AgFeCl3I (P1)

The starting structure is a calculated one from the Open Quantum Materials Database.

r2SCAN: meta-GGA DFT (VASP), gave the structure
HSE06: hybrid DFT (VASP), relaxed for itself
PBEsol: plane-wave DFT (GPAW), relaxed for itself

Computing times, on virtual CPUs of a shared Intel Xeon server
Method | k-points | One run
r2SCAN (VASP) | 5×5×5 | not given
r2SCAN (GPAW) | 5×5×5 | 9.6 min on 8 CPUs
PBEsol (GPAW) | 5×5×5 | 3.2 min on 4 CPUs
mTASK (VASP) | 5×5×5 | not given
HSE06 (VASP) | 2×2×2 | not given
DD-RSH-CAM (VASP) | 3×3×3 | not given
One run is the wall time to compute the 6-atom cell from scratch, at fixed geometry with those k-points, plus any analysis of its bands, orbitals and charges, which differs between methods. One run of DD-RSH-CAM (VASP) leaves out the run for its permittivity. Semilocal runs correct the energies, forces and stresses of HSE06 (VASP) for a coarse k-mesh, and a single run's time leaves them out.

Spin-orbit coupling is left out of the properties listed below, though the crystal holds I. The formation energy's elemental references include the I2 molecule. The HSE06 k-mesh is coarse, which can put its gap about 0.1 eV off. The spins were started parallel, and another order may lie lower.

Property | r2SCAN | HSE06 | PBEsol
Band gap (eV) | 1.12 | 2.40 | 0.40
Formation energy (eV/atom) | −0.826 | −0.850 | −0.598
Spin moment per atom (μB) | 0.83 | 0.83 | 0.83
Volume per atom (Å³) | 31.37 | 35.53 | 30.05
Harmonic-mean electron mass (m_e) | 2.187 | n/a | 1.686

In r2SCAN the valence edge is mainly Cl p, I p and Ag d; the conduction edge is mainly Fe d. The hybrid DD-RSH-CAM in the program VASP disagrees on the band gap, giving 4.00 eV. PBEsol+DMFT in the program w2dynamics has no result, as it moved more charge than its fixed density allows.

At 0 K, the machine-learned potential MACE-MPA-0 finds almost no stiffness against one strain.

{"space_group": "P1 (No. 1)", "abc_angstrom": [5.818, 5.95, 6.581], "angles": [111.19, 113.61, 94.18], "sites": [["Cl", "1a", 0.4185, 0.3514, 0.2576], ["Cl", "1a", 0.6268, 0.1511, 0.7448], ["Cl", "1a", 0.8322, 0.9155, 0.2753], ["Fe", "1a", 0.7348, 0.2389, 0.4907], ["Ag", "1a", 0.9931, 0.9877, 0.9819], ["I", "1a", 0.1448, 0.5968, 0.7352]]}